Relaxed structures: Ti2CO

Biaxial strain was applied to Ti2CO in the (11-20) plane. Positive strain is tensile. Indices refer to the conventional cell of the ordered crystal (R-3m). On the cubic axes of the simpler crystal in which C and O aren't told apart, (11-20) is of the type {110}. The atoms and the rest of the lattice relaxed, so that the only stress is the imposed one.

Ti2CO (R-3m), -2% biaxial strain in the (11-20) plane, relaxed in PBEsol (VASP):
{"group": "C2/m", "cell": {"a": 5.102, "b": 3.045, "c": 5.192, "beta": 109.12}, "sites": [["C", "2d", 0, 0.5, 0.5], ["O", "2a", 0, 0, 0], ["Ti", "4i", 0.2415, 0, 0.7308]]}

Ti2CO (R-3m), -1% biaxial strain in the (11-20) plane, relaxed in PBEsol (VASP):
{"group": "C2/m", "cell": {"a": 5.154, "b": 3.025, "c": 5.245, "beta": 109.12}, "sites": [["C", "2d", 0, 0.5, 0.5], ["O", "2a", 0, 0, 0], ["Ti", "4i", 0.2422, 0, 0.73]]}

Ti2CO (R-3m), +1% biaxial strain in the (11-20) plane, relaxed in PBEsol (VASP):
{"group": "C2/m", "cell": {"a": 5.258, "b": 2.987, "c": 5.351, "beta": 109.12}, "sites": [["C", "2d", 0, 0.5, 0.5], ["O", "2a", 0, 0, 0], ["Ti", "4i", 0.2439, 0, 0.7282]]}

Ti2CO (R-3m), +2% biaxial strain in the (11-20) plane, relaxed in PBEsol (VASP):
{"group": "C2/m", "cell": {"a": 5.31, "b": 2.969, "c": 5.404, "beta": 109.12}, "sites": [["C", "2d", 0, 0.5, 0.5], ["O", "2a", 0, 0, 0], ["Ti", "4i", 0.2448, 0, 0.7272]]}

Ti2CO (R-3m), +2% biaxial strain in the (11-20) plane, other dimensions held, relaxed in PBEsol (VASP):
{"group": "C2/m", "cell": {"a": 5.31, "b": 3.006, "c": 5.404, "beta": 109.12}, "sites": [["C", "2d", 0, 0.5, 0.5], ["O", "2a", 0, 0, 0], ["Ti", "4i", 0.2438, 0, 0.7268]]}
